Computed properties of Sr4CaSnS6 (C2/m)

This crystal was modelled from Ba5SnS6 (C2/m) by replacing 80% of the Ba by Sr in an ordered pattern, then replacing Ba by Ca.

Structure relaxed by r2SCAN in the program VASP. Also run on that structure: the hybrid HSE06 (VASP) and GLLB-SC (GPAW). Relaxed separately: PBEsol (VASP).

Computing times, on virtual CPUs of a shared Intel Xeon server
Method | k-points | One run
r2SCAN (VASP) | 5×5×4 | not given
PBEsol (VASP) | 5×5×4 | not given
GLLB-SC (GPAW) | 5×5×4 | 11 min on 2 CPUs
HSE06 (VASP) | 3×3×2 | not given
One run is the wall time to compute the 12-atom cell from scratch, at fixed geometry with those k-points, plus any analysis of its bands, orbitals and charges, which differs between methods.

The formation energy's elemental references include the S8 molecule. Optical values are for the mean permittivity over polarisations, from direct transitions, broadened by 0.1 eV or more, and lack excitons, local fields and phonons. They have a k-mesh of their own (8×8×6), which can leave them a few per cent off. For HSE06 they come from the transitions of r2SCAN, all moved by the difference between the direct gaps, which can jump by a few tenths of an eV where that gap changes its k-point or its bands. The onset of absorption is not the band gap. In tests on known crystals, it was typically 23% too low in PBEsol and 8% too low in r2SCAN, but 9% too high with the hybrid HSE06. In tests on transparent crystals, the index at 589 nm was typically 11% too high in PBEsol and 6% too high in r2SCAN, and 3 or 4% off with the hybrid HSE06. In tests on known crystals, the index and extinction at 193 nm were typically 0.1 off, and at times 0.6. A method whose gap is too narrow can find absorption in a crystal that is really transparent at that wavelength.

{"space_group": "C2/m (No. 12)", "abc_angstrom": [7.318, 12.63, 7.313], "angles": [90, 109.47, 90], "sites": [["S", "4i", 0.2449, 0, 0.7532], ["S", "8j", 0.2458, 0.1617, 0.2464], ["Sn", "2d", 0, 0.5, 0.5], ["Ca", "2a", 0, 0, 0], ["Sr", "4g", 0, 0.3349, 0], ["Sr", "4h", 0, 0.1675, 0.5]]}

Sr has 6 S at 2.97 to 3.04 Å; Ca has 6 S at 2.91 to 2.94 Å; Sn has 6 S at 2.96 to 3.04 Å.

Property | Method and value
Band gap (eV) | r2SCAN gives 2.41, HSE06 gives 2.87, PBEsol gives 1.89, GLLB-SC gives 3.89
Formation energy (eV/atom) | r2SCAN gives −2.101, PBEsol gives −1.885
Volume per atom (Å³) | r2SCAN gives 26.55, PBEsol gives 25.64
Onset of strong absorption (10 per μm), in eV | r2SCAN gives 3.26, HSE06 gives 3.72, PBEsol gives 2.96
Reflectance at 589 nm (%) | r2SCAN gives 19.0, HSE06 gives 17.3, PBEsol gives 23.1
Refractive index at 589 nm | r2SCAN gives 2.55, HSE06 gives 2.42, PBEsol gives 2.85
Extinction coefficient at 193 nm | r2SCAN gives 1.26, HSE06 gives 1.27, PBEsol gives 1.54

In r2SCAN the gap is indirect; the valence edge is mainly S p and Sn s; the conduction edge is mainly Sr d.